Relaxed structures: LuF3

A uniaxial stress strained LuF3 along [0001]. Positive strain is tensile. The atoms and the rest of the lattice relaxed, so that the only stress is the imposed one.

LuF3 (P-3c1), relaxed in PBEsol (VASP):
{"group": "P-3c1", "cell": {"a": 6.557, "c": 6.755}, "sites": [["F", "2a", 0, 0, 0.25], ["F", "4d", "1/3", "2/3", 0.1825], ["F", "12g", 0.0706, 0.3759, 0.422], ["Lu", "6f", 0, 0.3473, 0.75]]}

LuF3 (P-3c1), +1.2% uniaxial strain along [0001], relaxed in PBEsol (VASP):
{"group": "P-3c1", "cell": {"a": 6.536, "c": 6.837}, "sites": [["F", "2a", 0, 0, 0.25], ["F", "4d", "1/3", "2/3", 0.1817], ["F", "12g", 0.0713, 0.3766, 0.4215], ["Lu", "6f", 0, 0.3475, 0.75]]}

LuF3 (P-3c1), +2.4% uniaxial strain along [0001], relaxed in PBEsol (VASP):
{"group": "P-3c1", "cell": {"a": 6.515, "c": 6.918}, "sites": [["F", "2a", 0, 0, 0.25], ["F", "4d", "1/3", "2/3", 0.1806], ["F", "12g", 0.0722, 0.3775, 0.4208], ["Lu", "6f", 0, 0.3478, 0.75]]}

LuF3 (P-3c1), +3.6% uniaxial strain along [0001], relaxed in PBEsol (VASP):
{"group": "P-3c1", "cell": {"a": 6.495, "c": 6.999}, "sites": [["F", "2a", 0, 0, 0.25], ["F", "4d", "1/3", "2/3", 0.1794], ["F", "12g", 0.0731, 0.3784, 0.4198], ["Lu", "6f", 0, 0.3481, 0.75]]}

LuF3 (P-3c1), +3.6% uniaxial strain along [0001], other dimensions held, relaxed in PBEsol (VASP):
{"group": "P-3c1", "cell": {"a": 6.557, "c": 6.999}, "sites": [["F", "2a", 0, 0, 0.25], ["F", "4d", "1/3", "2/3", 0.1814], ["F", "12g", 0.0738, 0.3787, 0.4204], ["Lu", "6f", 0, 0.3486, 0.75]]}
